Magnetic moments of SrMn2Sb2O8 (R-3)

The starting structure is that of BaNi2V2O8 (R-3), with Ni replaced by Mn, V replaced by Sb, and Ba replaced by Sr.

VASP relaxed the atoms and the lattice in PBE+U, with PBE PAW potentials (O, Mn_pv, Sr_sv, Sb), a 520 eV cutoff, Gaussian smearing of 0.05 eV, U = 3.9 eV on Mn d and 5×5×5 k-points along the computed cell's own vectors. r2SCAN was run once at that geometry, with no U, from the same starting spins. The spins are collinear and spin–orbit coupling is left out, so no moment has an orbital part. An atom's moment is the part within a sphere round it, so the atoms' moments needn't add up to the cell's. In a test, such moments on V to Ni lay typically 0.2 to 0.4 μB from measured ordered moments. In a test, a search of spin orders like the one below ended with antiparallel spins for three in four known antiferromagnets, and with parallel ones for seven in eight ferromagnets.

Computing times, on virtual CPUs of a shared Intel Xeon server
Method | k-points | Work | Runs | Total CPU time
PBE+U (VASP) | 5×5×5 | 1 cell of 13 atoms, relaxed | 8 | 4.4 h
r2SCAN (VASP) | 5×5×5 | 1 cell of 13 atoms, fixed geometry | 1 | 21 min
A total includes any relaxation, mostly from another method's geometry, and further runs for band edges, spin states, other properties or references, whose cells and meshes can differ.

A machine-learned potential finds that the relaxed structure, once disturbed, distorts and gains about 87 meV per atom or more. The PBE+U formation energy is against the pure elements, each relaxed by the same method but with no U on Mn. It includes the fitted corrections of Wang et al. (2021) that the Materials Project uses: −0.687 eV for each O and −1.668 eV for each Mn. In a test on known compounds, such values lay typically 0.05 eV per atom from measured enthalpies, and over 0.18 in one case of ten. It doesn't show whether the crystal is stable against other compounds.

The crystal is trigonal (R-3). Its 13-atom cell in POSCAR format:
SrMn2Sb2O8
1.0
-5.3985 0 0
2.6992 -4.6752 0
2.6992 1.5584 7.5175
O Mn Sr Sb
8 2 1 2
Direct
0.6672 0.3336 0.0008
0.3328 0.6664 0.9992
0.917 0.1211 0.3328
0.5369 0.4158 0.3328
0.2117 0.7959 0.3328
0.083 0.8789 0.6672
0.4631 0.5842 0.6672
0.7883 0.2041 0.6672
0.6498 0.8249 0.4746
0.3502 0.1751 0.5254
0 0 0
0.8336 0.4168 0.2503
0.1664 0.5832 0.7497

Spin moments in μB, in the same order of atoms:
PBE+U: 0.00 0.00 0.00 0.00 0.00 0.00 0.00 0.00 4.60 −4.60 0.00 0.00 0.00
r2SCAN: 0.00 0.00 0.00 0.00 0.00 0.00 0.00 0.00 4.50 −4.50 0.00 0.00 0.00

Property | Method and value
Net spin moment of the 13-atom cell | PBE+U gives 0.00 μB, r2SCAN gives 0.00 μB
Formation energy | PBE+U gives −2.036 eV/atom
Volume | PBE+U gives 14.60 Å³ per atom

In PBE+U the state given has antiparallel spins that cancel, and a gap at the computed k-points. Its spins started with sizes of 5 μB on Mn. The crystal was first relaxed from a start with parallel spins, and two other patterns of signs were then tried at that geometry. The lower lay 28 meV per atom of Mn below the first state, so it was relaxed in its turn and is the one given. The first had parallel spins, with a net moment of 10.00 μB for this cell. An order that wasn't tried may lie lower. The relaxation kept the symmetry of the atoms and their starting spins. Any distortions of under 0.02 Å were then averaged out.